Computed properties of AsInS2Te (Imm2)

AsInS2Te was built from SbGaS2Te (Imm2; itself made from Ga2S2Te by substitution) by replacing Ga by In, then replacing Sb by As.

How was it computed?
We optimised the atoms and lattice with plane-wave PBE, keeping the symmetry. For comparison we relaxed it with the machine-learned potential PET-OMat-S.

Computing times, on virtual CPUs of a shared Intel Xeon (Granite Rapids) server
Method | k-points | One run
PBE | 4×4×4 | 1.8 min on 1 CPU
r2SCAN+SOC | 4×4×4 | 7.4 min on 2 CPUs
PET-OMat-S | n/a | under 1 s on 1 CPU
One run is the wall time to compute the 10-atom cell from scratch, at fixed geometry with those k-points, plus any analysis of its bands, orbitals and charges, which differs between methods.

A machine-learned potential finds that this structure, once disturbed, distorts and gains at least 104 meV per atom. Spin-orbit coupling is left out of the properties listed below, though the crystal holds Te. The formation energy's elemental references include the S8 molecule.

Where are the atoms?
The crystal is orthorhombic (Imm2). Its primitive cell in extended XYZ format, in Å:
10
Lattice="-4.1937 3.8755 4.8484 4.1937 -3.8755 4.8484 4.1937 3.8755 -4.8484" pbc="T T T"
S 2.251 0 3.716
S 0 5.798 1.544
S 0 1.953 1.544
S 1.943 3.875 -1.132
In 4.194 1.743 3.879
In 4.194 -1.743 3.879
As 1.714 0 1.45
As 6.673 0 1.45
Te 4.194 0 0.276
Te 0 0 6.99

In has 3 S at 2.52 to 2.62 and 1 Te at 2.75 Å.

What is known of its stability?
At 0 K, PBE finds it unstable, with imaginary vibration at the zone centre (down to 155i cm⁻¹).

What does the calculation predict?
Method | Band gap (eV) | Formation energy (eV/atom) | Volume per atom (Å³) | Highest TO phonon at Γ (cm⁻¹)
PBE | 0.27 | −0.107 | 31.52 | 320
PET-OMat-S | n/a | −0.117 | 32.00 | 318

The PBE gap is so narrow that the bands may be crossed or inverted.